Crystal record: NaCoTi2O6 (P4mm)

The starting structure is that of NaBiTi2O6 (Cmm2), with Bi replaced by Co.

VASP relaxed the atoms and the lattice in PBE+U, with PBE PAW potentials (O, Na_pv, Ti_pv, Co), a 520 eV cutoff, Gaussian smearing of 0.05 eV, U = 3.32 eV on Co d and 4×4×5 k-points along the computed cell's own vectors. r2SCAN was run once at that geometry, with no U, from the same starting spins. The spins are collinear and spin–orbit coupling is left out, so no moment has an orbital part. An atom's moment is the part within a sphere round it, so the atoms' moments needn't add up to the cell's. In a test, such moments on V to Ni lay typically 0.2 to 0.4 μB from measured ordered moments. In a test, a search of spin orders like the one below ended with antiparallel spins for three in four known antiferromagnets, and with parallel ones for seven in eight ferromagnets.

Computing times, on virtual CPUs of a shared Intel Xeon server
Method | k-points | Work | Runs | Total CPU time
PBE+U (VASP) | 4×4×5 | 1 cell of 10 atoms, relaxed | 23 | 2.7 h
r2SCAN (VASP) | 4×4×5 | 1 cell of 10 atoms, fixed geometry | 1 | 6.1 min
A total includes any relaxation, mostly from another method's geometry, and further runs for band edges, spin states, other properties or references, whose cells and meshes can differ.

The atoms moved far, or the cell changed much in shape, as it relaxed. So its bonds may not be those of the starting structure. The PBE+U formation energy is against the pure elements, each relaxed by the same method but with no U on Co. It includes the fitted corrections of Wang et al. (2021) that the Materials Project uses: −0.687 eV for each O and −1.638 eV for each Co. In a test on known compounds, such values lay typically 0.05 eV per atom from measured enthalpies, and over 0.18 in one case of ten. It doesn't show whether the crystal is stable against other compounds.

The crystal is tetragonal, P4mm (No. 99), with a = 5.458 Å, c = 4.552 Å. These and the sites are of the conventional cell, and the computed one has 10 atoms.

Element | Site | Position | Spin moment in PBE+U (μB) | Spin moment in r2SCAN (μB)
O | 2c | 0, 1/2, 0.6143 | 0.01 | 0.01
O | 4d | 0.2626, 0.2626, 0.0966 | 0.03 | 0.04
Na | 1a | 0, 0, 0.4522 | 0.00 | 0.00
Ti | 2c | 0, 1/2, 0.9853 | 0.00 | −0.01
Co | 1b | 1/2, 1/2, 0.1420 | 1.84 | 1.77

Property | Method and value
Net spin moment of the 10-atom cell | PBE+U gives 2.00 μB, r2SCAN gives 2.00 μB
Formation energy | PBE+U gives −2.664 eV/atom
Volume | PBE+U gives 13.56 Å³ per atom

In PBE+U the state given has parallel spins, and a gap at the computed k-points. Its spins started with sizes of 0.6 μB on Ti and 4 μB on Co. The crystal was first relaxed from a start with parallel spins, and two other patterns of signs were then tried at that geometry. The first state is the one given. The nearest other had antiparallel spins that cancel, and lay within 1 meV per atom of Co of it, above or below. So small a difference leaves the true order open. The relaxation kept the symmetry of the atoms and their starting spins. Any distortions of under 0.02 Å were then averaged out. The crystal started in the space group Cmm2 and ended in P4mm.